Relaxed structures: HfZrN2

The Zr and Hf atoms of HfZrN2 were arranged in different patterns on the sites that they share. All patterns used one cell of 12 atoms with 6 of these sites, and the atoms and the lattice relaxed.

HfZrN2 (P4/mmm), P4/mmm order with 67% unlike pairs, relaxed in PBEsol (VASP):
{"group": "P4/mmm", "cell": {"a": 3.194, "c": 4.532}, "sites": [["Hf", "1d", 0.5, 0.5, 0.5], ["N", "1b", 0, 0, 0.5], ["N", "1c", 0.5, 0.5, 0], ["Zr", "1a", 0, 0, 0]]}

HfZrN2 (P4/mmm), P4/mmm order with 22% unlike pairs, relaxed in PBEsol (VASP):
{"group": "P4/mmm", "cell": {"a": 3.195, "c": 13.598}, "sites": [["Hf", "1b", 0, 0, 0.5], ["Hf", "2h", 0.5, 0.5, 0.3338], ["N", "1a", 0, 0, 0], ["N", "1d", 0.5, 0.5, 0.5], ["N", "2g", 0, 0, 0.3357], ["N", "2h", 0.5, 0.5, 0.1691], ["Zr", "1c", 0.5, 0.5, 0], ["Zr", "2g", 0, 0, 0.1672]]}
